Relaxed structures: YSi2NbO8

Biaxial strain was applied to YSi2NbO8 in the (100) plane. Positive strain is tensile. The atoms and the rest of the lattice relaxed, so that the only stress is the imposed one.

YSi2NbO8 (I-4), -0.75% biaxial strain in the (100) plane, relaxed in PBEsol (VASP):
{"group": "C2", "cell": {"a": 6.679, "b": 10.52, "c": 4.698, "beta": 134.51}, "sites": [["Nb", "2b", 0, 0.2494, 0.5], ["O", "4c", 0.1437, 0.0847, 0.8861], ["O", "4c", 0.1719, 0.6803, 0.4073], ["O", "4c", 0.2355, 0.3195, 0.0628], ["O", "4c", 0.2443, 0.4153, 0.5984], ["Si", "2a", 0, 0.9994, 0], ["Si", "2b", 0, 0.7512, 0.5], ["Y", "2a", 0, 0.5003, 0]]}

YSi2NbO8 (I-4), +0.75% biaxial strain in the (100) plane, relaxed in PBEsol (VASP):
{"group": "C2", "cell": {"a": 6.689, "b": 10.679, "c": 4.704, "beta": 134.52}, "sites": [["Nb", "2b", 0, 0.7507, 0.5], ["O", "4c", 0.1444, 0.9158, 0.8875], ["O", "4c", 0.1724, 0.3185, 0.4068], ["O", "4c", 0.2345, 0.6817, 0.0613], ["O", "4c", 0.2451, 0.584, 0.5987], ["Si", "2a", 0, 0.0005, 0], ["Si", "2b", 0, 0.2489, 0.5], ["Y", "2a", 0, 0.4997, 0]]}

YSi2NbO8 (I-4), +1.5% biaxial strain in the (100) plane, relaxed in PBEsol (VASP):
{"group": "C2", "cell": {"a": 6.685, "b": 10.759, "c": 4.675, "beta": 134.05}, "sites": [["Nb", "2b", 0, 0.7515, 0.5], ["O", "4c", 0.144, 0.916, 0.8865], ["O", "4c", 0.1723, 0.318, 0.4063], ["O", "4c", 0.2341, 0.6826, 0.0601], ["O", "4c", 0.2466, 0.5835, 0.5987], ["Si", "2a", 0, 0.0008, 0], ["Si", "2b", 0, 0.248, 0.5], ["Y", "2a", 0, 0.4993, 0]]}

YSi2NbO8 (I-4), +1.5% biaxial strain in the (100) plane, other dimensions held, relaxed in PBEsol (VASP):
{"group": "C2", "cell": {"a": 6.745, "b": 10.759, "c": 4.734, "beta": 134.57}, "sites": [["Nb", "2b", 0, 0.7508, 0.5], ["O", "4c", 0.144, 0.9165, 0.8871], ["O", "4c", 0.1729, 0.3175, 0.4073], ["O", "4c", 0.2346, 0.6828, 0.0608], ["O", "4c", 0.245, 0.5832, 0.599], ["Si", "2a", 0, 0.0003, 0], ["Si", "2b", 0, 0.2493, 0.5], ["Y", "2a", 0, 0.4996, 0]]}
